Relaxed structures: KNaI2

Films of KNaI2 with (11-20) faces were cut to different thicknesses. Each has the bulk's composition, and bare surfaces. Indices refer to the conventional cell of the ordered crystal (R-3m). On the cubic axes of the simpler crystal in which Na and K aren't told apart, (11-20) is of the type {110}. The in-plane lattice was held at the bulk's, and all atoms relaxed.

The (11-20) surface of KNaI2 (R-3m), 4.7 Å film, relaxed in PBEsol (GPAW):
8
Lattice="8.26 0.0001 0 -2.6901 7.7084 0 0 0 15.3599" pbc="T T F"
I 1.233 2.137 6.413
I 4.337 5.571 6.413
K 4.13 0 6.505
Na -1.345 3.854 7.205
Na 0 0 8.155
I 5.682 1.717 8.947
K 2.785 3.854 8.855
I -0.112 5.991 8.947

The (11-20) surface of KNaI2 (R-3m), 7.1 Å film, relaxed in PBEsol (GPAW):
12
Lattice="8.26 0.0001 0 -2.6901 7.7084 0 0 0 17.7197" pbc="T T F"
K 4.13 0 6.369
I 1.12 1.962 6.499
I 4.45 5.747 6.499
Na -1.345 3.854 6.914
Na 0 0 8.86
I 5.581 1.821 8.86
K 2.785 3.854 8.86
I -0.011 5.888 8.86
Na -1.345 3.854 10.806
I 1.12 1.962 11.221
I 4.45 5.747 11.221
K 4.13 0 11.351

The (11-20) surface of KNaI2 (R-3m), 9.4 Å film, relaxed in PBEsol (GPAW):
16
Lattice="8.26 0.0001 0 -2.6901 7.7084 0 0 0 20.0796" pbc="T T F"
I 1.132 1.954 6.407
I 4.438 5.754 6.407
K 4.13 0 6.495
Na -1.345 3.854 6.97
Na 0 0 8.61
K 2.785 3.854 8.675
I 5.65 1.877 8.925
I -0.08 5.831 8.925
I 1.265 1.977 11.154
I 4.305 5.731 11.154
K 4.13 0 11.405
Na -1.345 3.854 11.47
Na 0 0 13.109
K 2.785 3.854 13.585
I 5.783 1.9 13.673
I -0.214 5.809 13.673
